Relaxed structures: Ca2Rh3P

One point defect at a time was put into Ca2Rh3P: Rh-on-Ca antisite; Rh vacancy; Ca-on-Rh antisite. The perfect cell has 24 atoms. Its lattice was held, and the atoms relaxed.

A neutral Rh-on-Ca antisite in Ca2Rh3P (R-3m), 24-atom cell, relaxed in r2SCAN:
{"group": "R3m", "cell": {"a": 10.974, "c": 11.527}, "sites": [["Ca", "3a", 0, 0, 0.6159], ["Ca", "9b", 0.1684, 0.3369, 0.7034], ["Ca", "9b", 0.1689, 0.3378, 0.9603], ["P", "3a", 0, 0, 0.0018], ["P", "9b", 0.0026, 0.5013, 0.0038], ["Rh", "3a", 0, 0, 0.3806], ["Rh", "9b", 0.0819, 0.1637, 0.182], ["Rh", "9b", 0.165, 0.0825, 0.8301], ["Rh", "18c", 0.0898, 0.4218, 0.1605]]}

A neutral Rh-on-Ca antisite in Ca2Rh3P (R-3m), 24-atom cell, relaxed in PBEsol:
{"group": "R3m", "cell": {"a": 10.902, "c": 11.435}, "sites": [["Ca", "3a", 0, 0, 0.6173], ["Ca", "9b", 0.1681, 0.3362, 0.9596], ["Ca", "9b", 0.1684, 0.3368, 0.7043], ["P", "3a", 0, 0, 0.0018], ["P", "9b", 0.0017, 0.5009, 0.0025], ["Rh", "3a", 0, 0, 0.382], ["Rh", "9b", 0.0817, 0.1635, 0.1821], ["Rh", "9b", 0.1654, 0.0827, 0.8304], ["Rh", "18c", 0.0906, 0.4226, 0.1604]]}

A neutral Rh vacancy in Ca2Rh3P (R-3m), 24-atom cell, relaxed in r2SCAN:
{"group": "C2/m", "cell": {"a": 9.96, "b": 10.974, "c": 7.41, "beta": 98.27}, "sites": [["Ca", "4i", 0.1161, 0, 0.3599], ["Ca", "4i", 0.1221, 0.5, 0.378], ["Ca", "8j", 0.1275, 0.2515, 0.1269], ["P", "4h", 0, 0.2525, 0.5], ["P", "4i", 0.2401, 0.5, 0.013], ["Rh", "2b", 0, 0.5, 0], ["Rh", "4f", 0.25, 0.25, 0.5], ["Rh", "8j", 0.1264, 0.3754, 0.7508], ["Rh", "8j", 0.1307, 0.1229, 0.7514]]}

A neutral Rh vacancy in Ca2Rh3P (R-3m), 24-atom cell, relaxed in PBEsol:
{"group": "C2/m", "cell": {"a": 9.886, "b": 10.902, "c": 7.358, "beta": 98.35}, "sites": [["Ca", "4i", 0.1167, 0, 0.3602], ["Ca", "4i", 0.1227, 0.5, 0.3787], ["Ca", "8j", 0.1268, 0.2513, 0.1261], ["P", "4h", 0, 0.2524, 0.5], ["P", "4i", 0.2405, 0.5, 0.0127], ["Rh", "2b", 0, 0.5, 0], ["Rh", "4f", 0.25, 0.25, 0.5], ["Rh", "8j", 0.1264, 0.3753, 0.7512], ["Rh", "8j", 0.1309, 0.1229, 0.7507]]}

A neutral Ca-on-Rh antisite in Ca2Rh3P (R-3m), 24-atom cell, relaxed in r2SCAN:
{"group": "C2/m", "cell": {"a": 9.96, "b": 10.974, "c": 7.41, "beta": 98.27}, "sites": [["Ca", "2a", 0, 0, 0], ["Ca", "4i", 0.1154, 0.5, 0.3767], ["Ca", "4i", 0.126, 0, 0.3988], ["Ca", "8j", 0.1295, 0.2615, 0.1329], ["P", "4h", 0, 0.2542, 0.5], ["P", "4i", 0.2315, 0.5, 0.0175], ["Rh", "2b", 0, 0.5, 0], ["Rh", "4f", 0.25, 0.25, 0.5], ["Rh", "8j", 0.1222, 0.127, 0.7509], ["Rh", "8j", 0.13, 0.3763, 0.7492]]}

A neutral Ca-on-Rh antisite in Ca2Rh3P (R-3m), 24-atom cell, relaxed in PBEsol:
{"group": "C2/m", "cell": {"a": 9.886, "b": 10.902, "c": 7.358, "beta": 98.35}, "sites": [["Ca", "2a", 0, 0, 0], ["Ca", "4i", 0.1164, 0.5, 0.3772], ["Ca", "4i", 0.126, 0, 0.3976], ["Ca", "8j", 0.1285, 0.2612, 0.1319], ["P", "4h", 0, 0.2545, 0.5], ["P", "4i", 0.2319, 0.5, 0.0177], ["Rh", "2b", 0, 0.5, 0], ["Rh", "4f", 0.25, 0.25, 0.5], ["Rh", "8j", 0.1235, 0.1266, 0.75], ["Rh", "8j", 0.13, 0.3762, 0.7498]]}
